Relaxed structures: TiMoS3Se

One point defect at a time was put into TiMoS3Se: Se-on-S antisite (site 2 of 3); Ti vacancy; S-on-Mo antisite. The perfect cell has 24 atoms. Its lattice was held, and the atoms relaxed.

TiMoS3Se (P3m1), relaxed in r2SCAN+D3(BJ) (VASP):
{"group": "P3m1", "cell": {"a": 3.281, "c": 12.266}, "sites": [["Mo", "1c", "2/3", "1/3", 0.7421], ["S", "1b", "1/3", "2/3", 0.62], ["S", "1c", "2/3", "1/3", 0.1301], ["S", "1c", "2/3", "1/3", 0.3756], ["Se", "1b", "1/3", "2/3", 0.8789], ["Ti", "1b", "1/3", "2/3", 0.2533]]}

TiMoS3Se (P3m1), relaxed in LDA (CP2K):
{"group": "P3m1", "cell": {"a": 3.229, "c": 11.868}, "sites": [["Mo", "1c", "2/3", "1/3", 0.741], ["S", "1b", "1/3", "2/3", 0.615], ["S", "1c", "2/3", "1/3", 0.1271], ["S", "1c", "2/3", "1/3", 0.3796], ["Se", "1b", "1/3", "2/3", 0.8835], ["Ti", "1b", "1/3", "2/3", 0.2537]]}

A neutral Se-on-S antisite (site 2 of 3) in TiMoS3Se (P3m1), 24-atom cell, relaxed in r2SCAN+D3(BJ) (VASP):
{"group": "P3m1", "cell": {"a": 6.561, "c": 12.266}, "sites": [["Mo", "1c", "2/3", "1/3", 0.2555], ["Mo", "3d", 0.1684, 0.3367, 0.2556], ["S", "1c", "2/3", "1/3", 0.6249], ["S", "1c", "2/3", "1/3", 0.8705], ["S", "3d", 0.1667, 0.3333, 0.6258], ["S", "3d", 0.1669, 0.3338, 0.871], ["S", "3d", 0.5, 0.0001, 0.3776], ["Se", "1a", 0, 0, 0.1213], ["Se", "1a", 0, 0, 0.3907], ["Se", "3d", 0.5002, 0.0004, 0.1184], ["Ti", "1a", 0, 0, 0.7495], ["Ti", "3d", 0.5001, 0.0002, 0.7474]]}

A neutral Se-on-S antisite (site 2 of 3) in TiMoS3Se (P3m1), 24-atom cell, relaxed in PBE+D3(BJ) (VASP):
{"group": "P3m1", "cell": {"a": 6.51, "c": 11.953}, "sites": [["Mo", "1c", "2/3", "1/3", 0.2559], ["Mo", "3d", 0.1683, 0.3367, 0.256], ["S", "1c", "2/3", "1/3", 0.6208], ["S", "1c", "2/3", "1/3", 0.8743], ["S", "3d", 0.1666, 0.3332, 0.622], ["S", "3d", 0.167, 0.334, 0.875], ["S", "3d", 0.5, 0.0001, 0.3819], ["Se", "1a", 0, 0, 0.1163], ["Se", "1a", 0, 0, 0.3958], ["Se", "3d", 0.5002, 0.0004, 0.1134], ["Ti", "1a", 0, 0, 0.7502], ["Ti", "3d", 0.5001, 0.0003, 0.7472]]}

A neutral Se-on-S antisite (site 2 of 3) in TiMoS3Se (P3m1), 24-atom cell, relaxed in LDA (CP2K):
{"group": "P3m1", "cell": {"a": 6.458, "c": 11.868}, "sites": [["Mo", "1c", "2/3", "1/3", 0.2565], ["Mo", "3d", 0.1684, 0.3367, 0.2566], ["S", "1c", "2/3", "1/3", 0.6207], ["S", "1c", "2/3", "1/3", 0.8733], ["S", "3d", 0.1666, 0.3332, 0.6219], ["S", "3d", 0.167, 0.334, 0.874], ["S", "3d", 0.5001, 0.0001, 0.3826], ["Se", "1a", 0, 0, 0.1168], ["Se", "1a", 0, 0, 0.3965], ["Se", "3d", 0.5001, 0.0003, 0.1138], ["Ti", "1a", 0, 0, 0.7496], ["Ti", "3d", 0.5001, 0.0003, 0.7468]]}

A neutral Ti vacancy in TiMoS3Se (P3m1), 24-atom cell, relaxed in r2SCAN+D3(BJ) (VASP):
23
Lattice="6.5613 0 0 -3.2807 5.6823 0 0 0 12.2663" pbc="T T T"
Se -0.125 1.96 1.536
Se 1.51 4.804 1.546
Se 3.155 1.976 1.561
Se -1.78 4.794 1.561
Mo 1.515 1.013 3.227
Mo 4.793 1.018 3.223
Mo -0.131 3.855 3.223
Mo 3.148 3.858 3.243
S -0.128 1.962 4.728
S 3.156 1.955 4.736
S -1.761 4.803 4.736
S 1.5 4.81 4.736
S 3.332 3.753 7.612
S 1.615 0.955 7.779
S 4.938 1.038 7.921
S -0.075 3.719 7.921
Ti 1.79 4.643 8.997
Ti 3.144 1.857 9.254
Ti -1.682 4.863 9.254
S 5.378 1.015 9.96
S 0.164 3.349 9.96
S 3.26 3.794 10.73
S 2.303 0.558 10.955

A neutral Ti vacancy in TiMoS3Se (P3m1), 24-atom cell, relaxed in PBE+D3(BJ) (VASP):
23
Lattice="6.5102 0 0 -3.2551 5.638 0 0 0 11.9532" pbc="T T T"
Se -0.099 1.931 1.427
Se 1.52 4.754 1.442
Se 3.154 1.952 1.462
Se -1.747 4.74 1.462
Mo 1.527 0.992 3.143
Mo 4.779 0.997 3.138
Mo -0.107 3.811 3.138
Mo 3.144 3.817 3.164
S -0.104 1.933 4.653
S 3.155 1.926 4.663
S -1.723 4.753 4.663
S 1.507 4.762 4.662
S 3.286 3.735 7.378
S 1.57 0.967 7.535
S 4.888 1.055 7.691
S -0.103 3.687 7.691
Ti 1.747 4.623 8.771
Ti 3.093 1.862 9.02
Ti -1.699 4.838 9.02
S 5.317 1.03 9.753
S 0.134 3.329 9.753
S 3.205 3.782 10.511
S 2.273 0.561 10.727

A neutral Ti vacancy in TiMoS3Se (P3m1), 24-atom cell, relaxed in LDA (CP2K):
23
Lattice="6.4585 0 0 -3.2292 5.5932 0 0 0 11.8679" pbc="T T T"
Se -0.105 1.919 1.434
Se 1.504 4.719 1.445
Se 3.12 1.939 1.461
Se -1.739 4.709 1.461
Mo 1.509 0.987 3.134
Mo 4.733 0.992 3.128
Mo -0.113 3.785 3.128
Mo 3.114 3.789 3.151
S -0.11 1.922 4.633
S 3.124 1.916 4.644
S -1.717 4.718 4.644
S 1.491 4.726 4.642
S 3.256 3.707 7.325
S 1.561 0.957 7.469
S 4.844 1.037 7.619
S -0.096 3.667 7.619
Ti 1.731 4.587 8.716
Ti 3.075 1.845 8.936
Ti -1.68 4.795 8.936
S 5.287 1.026 9.667
S 0.135 3.289 9.667
S 3.19 3.745 10.42
S 2.294 0.534 10.623

A neutral S-on-Mo antisite in TiMoS3Se (P3m1), 24-atom cell, relaxed in r2SCAN+D3(BJ) (VASP):
{"group": "P3m1", "cell": {"a": 6.561, "c": 12.266}, "sites": [["Mo", "3d", 0.503, 0.0061, 0.2484], ["S", "1a", 0, 0, 0.3251], ["S", "1a", 0, 0, 0.6229], ["S", "1a", 0, 0, 0.8679], ["S", "1b", "1/3", "2/3", 0.3668], ["S", "3d", 0.0015, 0.5007, 0.6243], ["S", "3d", 0.3519, 0.176, 0.3827], ["S", "3d", 0.5004, 0.0009, 0.8695], ["Se", "1b", "1/3", "2/3", 0.1141], ["Se", "3d", 0.3356, 0.1678, 0.1139], ["Ti", "1b", "1/3", "2/3", 0.749], ["Ti", "3d", 0.3333, 0.1667, 0.7458]]}

A neutral S-on-Mo antisite in TiMoS3Se (P3m1), 24-atom cell, relaxed in PBE+D3(BJ) (VASP):
{"group": "P3m1", "cell": {"a": 6.51, "c": 11.953}, "sites": [["Mo", "3d", 0.5024, 0.0047, 0.249], ["S", "1a", 0, 0, 0.3214], ["S", "1a", 0, 0, 0.6192], ["S", "1a", 0, 0, 0.8718], ["S", "1b", "1/3", "2/3", 0.3719], ["S", "3d", 0.0019, 0.5009, 0.621], ["S", "3d", 0.3518, 0.1759, 0.3865], ["S", "3d", 0.5006, 0.0011, 0.8741], ["Se", "1b", "1/3", "2/3", 0.1091], ["Se", "3d", 0.3335, 0.1667, 0.1089], ["Ti", "1b", "1/3", "2/3", 0.7504], ["Ti", "3d", 0.3332, 0.1666, 0.7459]]}

A neutral S-on-Mo antisite in TiMoS3Se (P3m1), 24-atom cell, relaxed in LDA (CP2K):
{"group": "P3m1", "cell": {"a": 6.458, "c": 11.868}, "sites": [["Mo", "3d", 0.5021, 0.0043, 0.2504], ["S", "1a", 0, 0, 0.3193], ["S", "1a", 0, 0, 0.6189], ["S", "1a", 0, 0, 0.8707], ["S", "1b", "1/3", "2/3", 0.3738], ["S", "3d", 0.0015, 0.5007, 0.6207], ["S", "3d", 0.351, 0.1755, 0.3874], ["S", "3d", 0.5005, 0.001, 0.873], ["Se", "1b", "1/3", "2/3", 0.1102], ["Se", "3d", 0.3345, 0.1672, 0.1092], ["Ti", "1b", "1/3", "2/3", 0.7495], ["Ti", "3d", 0.3331, 0.1666, 0.7452]]}
